Relaxed structures: W5Te8

A uniaxial stress strained W5Te8 along [001]. Positive strain is tensile. The atoms and the rest of the lattice relaxed, so that the only stress is the imposed one.

W5Te8 (C2/m), -1.5% uniaxial strain along [001], relaxed in r2SCAN (VASP):
{"group": "C2/m", "cell": {"a": 12.46, "b": 7.808, "c": 8.779, "beta": 133.27}, "sites": [["Te", "4i", 0.001, 0, 0.3091], ["Te", "4i", 0.0986, 0.5, 0.8266], ["Te", "8j", 0.2009, 0.2628, 0.2451], ["W", "2a", 0, 0, 0], ["W", "4h", 0, 0.305, 0.5], ["W", "4i", 0.1912, 0.5, 0.4895]]}

W5Te8 (C2/m), -1.5% uniaxial strain along [001], relaxed in PBEsol (VASP):
{"group": "C2/m", "cell": {"a": 12.318, "b": 7.745, "c": 8.651, "beta": 133.55}, "sites": [["Te", "4i", 0.0009, 0, 0.3105], ["Te", "4i", 0.1042, 0.5, 0.8343], ["Te", "8j", 0.1989, 0.2658, 0.2424], ["W", "2a", 0, 0, 0], ["W", "4h", 0, 0.304, 0.5], ["W", "4i", 0.1913, 0.5, 0.4892]]}

W5Te8 (C2/m), -0.75% uniaxial strain along [001], relaxed in r2SCAN (VASP):
{"group": "C2/m", "cell": {"a": 12.494, "b": 7.791, "c": 8.846, "beta": 133.52}, "sites": [["Te", "4i", 0.0008, 0, 0.3084], ["Te", "4i", 0.0989, 0.5, 0.8255], ["Te", "8j", 0.2008, 0.2634, 0.2458], ["W", "2a", 0, 0, 0], ["W", "4h", 0, 0.305, 0.5], ["W", "4i", 0.1915, 0.5, 0.4902]]}

W5Te8 (C2/m), -0.75% uniaxial strain along [001], relaxed in PBEsol (VASP):
{"group": "C2/m", "cell": {"a": 12.354, "b": 7.726, "c": 8.717, "beta": 133.79}, "sites": [["Te", "4i", 0.0007, 0, 0.3097], ["Te", "4i", 0.1045, 0.5, 0.8331], ["Te", "8j", 0.1988, 0.2664, 0.2431], ["W", "2a", 0, 0, 0], ["W", "4h", 0, 0.3039, 0.5], ["W", "4i", 0.1916, 0.5, 0.49]]}

W5Te8 (C2/m), +0.75% uniaxial strain along [001], relaxed in r2SCAN (VASP):
{"group": "C2/m", "cell": {"a": 12.56, "b": 7.759, "c": 8.98, "beta": 133.98}, "sites": [["Te", "4i", 0.0003, 0, 0.3071], ["Te", "4i", 0.0994, 0.5, 0.823], ["Te", "8j", 0.2005, 0.2645, 0.2472], ["W", "2a", 0, 0, 0], ["W", "4h", 0, 0.3049, 0.5], ["W", "4i", 0.1921, 0.5, 0.4918]]}

W5Te8 (C2/m), +0.75% uniaxial strain along [001], relaxed in PBEsol (VASP):
{"group": "C2/m", "cell": {"a": 12.419, "b": 7.688, "c": 8.849, "beta": 134.25}, "sites": [["Te", "4i", 0.0002, 0, 0.3082], ["Te", "4i", 0.105, 0.5, 0.8307], ["Te", "8j", 0.1986, 0.2677, 0.2444], ["W", "2a", 0, 0, 0], ["W", "4h", 0, 0.3037, 0.5], ["W", "4i", 0.1922, 0.5, 0.4916]]}

W5Te8 (C2/m), +1.5% uniaxial strain along [001], relaxed in r2SCAN (VASP):
{"group": "C2/m", "cell": {"a": 12.592, "b": 7.745, "c": 9.03, "beta": 134.1}, "sites": [["Te", "4i", 0.1937, 0.5, 0.6935], ["Te", "4i", 0.2221, 0, 0.8218], ["Te", "8j", 0.0475, 0.265, 0.2479], ["W", "2a", 0, 0, 0], ["W", "4h", 0, 0.1952, 0.5], ["W", "4i", 0.1999, 0, 0.5075]]}

W5Te8 (C2/m), +1.5% uniaxial strain along [001], relaxed in PBEsol (VASP):
{"group": "C2/m", "cell": {"a": 12.452, "b": 7.671, "c": 8.887, "beta": 134.29}, "sites": [["Te", "4i", 0.1924, 0.5, 0.6924], ["Te", "4i", 0.2243, 0, 0.8295], ["Te", "8j", 0.0466, 0.2683, 0.2451], ["W", "2a", 0, 0, 0], ["W", "4h", 0, 0.1964, 0.5], ["W", "4i", 0.2002, 0, 0.5076]]}

W5Te8 (C2/m), +1.5% uniaxial strain along [001], other dimensions held, relaxed in r2SCAN (VASP):
{"group": "C2/m", "cell": {"a": 12.618, "b": 7.776, "c": 9.047, "beta": 134.19}, "sites": [["Te", "4i", 0.0006, 0, 0.3069], ["Te", "4i", 0.0991, 0.5, 0.8213], ["Te", "8j", 0.2006, 0.2644, 0.2482], ["W", "2a", 0, 0, 0], ["W", "4h", 0, 0.3051, 0.5], ["W", "4i", 0.1923, 0.5, 0.4926]]}

W5Te8 (C2/m), +1.5% uniaxial strain along [001], other dimensions held, relaxed in PBEsol (VASP):
{"group": "C2/m", "cell": {"a": 12.475, "b": 7.706, "c": 8.909, "beta": 134.4}, "sites": [["Te", "4i", 0.1923, 0.5, 0.6919], ["Te", "4i", 0.2242, 0, 0.8288], ["Te", "8j", 0.0468, 0.2677, 0.2456], ["W", "2a", 0, 0, 0], ["W", "4h", 0, 0.1962, 0.5], ["W", "4i", 0.2001, 0, 0.5076]]}
